LiBa4Ta3O12 (Im-3m)

The starting structure is a calculated one from the Alexandria database (agm004703836).

How was it computed?
Structure relaxed by HSE06 in the program VASP. Also run on that structure: G0W0@r2SCAN (VASP). Relaxed separately: r2SCAN (VASP).

Computing times, on virtual CPUs of a shared Intel Xeon server
Method | k-points | One run
HSE06 (VASP) | 2×2×2 | 4.5 min on 16 CPUs
r2SCAN (VASP) | 4×4×4 | 3.9 min on 2 CPUs
mBJ (VASP) | 4×4×4 | 10 min on 1 CPU
DD-r2SCANH (VASP) | 2×2×2 | 4 min on 12 CPUs
G0W0@r2SCAN (VASP) | 3×3×3 | 33 min on 16 CPUs
evGW@r2SCAN (VASP) | 2×2×2 | 15 min on 16 CPUs
G0W0+BSE (VASP) | 4×4×4 | 31 min on 16 CPUs
One run is the wall time to compute the 20-atom cell from scratch, at fixed geometry with those k-points, plus any analysis of its bands, orbitals and charges, which differs between methods. One run of DD-r2SCANH (VASP) leaves out the run for its permittivity. Semilocal runs correct the energies, forces and stresses of HSE06 (VASP) for a coarse k-mesh, and a single run's time leaves them out. The time of a method with +BSE in its name includes its semilocal bands and screening, but not the run whose gap it borrows.

The G0W0@r2SCAN k-mesh misses a band edge, which was reached by a step of 0.08 eV along the r2SCAN bands. Optical values are for the mean permittivity over polarisations, from direct transitions, broadened by 0.1 eV or more, and lack excitons, local fields and phonons. They have a k-mesh of their own (6×6×6), which can leave them a few per cent off. For G0W0@r2SCAN they come from the transitions of r2SCAN, all moved by the difference between the direct gaps, which can jump by a few tenths of an eV where that gap changes its k-point or its bands. For HSE06 they come from its own bands, often on a coarser mesh. The onset of absorption is not the band gap. In tests on known crystals, it was typically 23% too low in PBEsol and 8% too low in r2SCAN, but 9% too high with the hybrid HSE06. In tests on transparent crystals, the index at 589 nm was typically 11% too high in PBEsol and 6% too high in r2SCAN, and 3 or 4% off with the hybrid HSE06. The HSE06 k-mesh is coarse, which can put its gap about 0.05 eV off.

Where are the atoms?
{"space_group": "Im-3m (No. 229)", "abc_angstrom": [8.205, 8.205, 8.205], "angles": [90, 90, 90], "sites": [["Li", "2a", 0, 0, 0], ["O", "12d", 0, 0.25, 0.5], ["O", "12e", 0, 0, 0.2679], ["Ba", "8c", 0.25, 0.25, 0.25], ["Ta", "6b", 0, 0, 0.5]]}

What is known of its stability?
At 0 K, PBEsol in the program VASP finds it unstable, with imaginary vibration at the zone centre (down to 51i cm⁻¹).

What does the calculation predict?
Band gap (eV): HSE06 gives 4.48, G0W0@r2SCAN gives 4.70, r2SCAN gives 3.37
Formation energy (eV/atom): HSE06 gives −3.058, r2SCAN gives −3.243
Volume per atom (Å³): HSE06 gives 13.81, r2SCAN gives 13.89
Onset of strong absorption (10 per μm), in eV: HSE06 gives 4.92, G0W0@r2SCAN gives 5.05, r2SCAN gives 3.80
Reflectance at 589 nm (%): HSE06 gives 12.2, G0W0@r2SCAN gives 12.5, r2SCAN gives 14.8

In HSE06 the gap is indirect; the valence edge is mainly O p; the conduction edge is mainly Ta d. evGW@r2SCAN tends to overestimate gaps. The self-consistent evGW@r2SCAN in the program VASP gives a band gap of 5.20 eV. HLE17 in the program VASP has no result, as it failed a test of convergence. Excitons were added by the Bethe-Salpeter equation (G0W0+BSE, in VASP), on r2SCAN bands moved rigidly to the gap of G0W0@r2SCAN. In tests, such excitons' binding energies lay 10 to 90% above those of published calculations. The ions are held still. In a polar crystal their screening weakens the real binding, at times severalfold if it is well under 1 eV. The equation's k-mesh and limited bands can put its refractive index 5% off, or 10% near the absorption edge. Too narrow a borrowed gap puts the excitons too low by as much, and an index too high. In G0W0+BSE, the lowest direct exciton's binding energy is 0.85 eV, the lowest bright exciton's energy is 4.17 eV, the onset of strong absorption is 4.02 eV and the mean refractive index at 589 nm is 2.14. The binding energy counts from the smallest direct gap, and that exciton is dark or weak.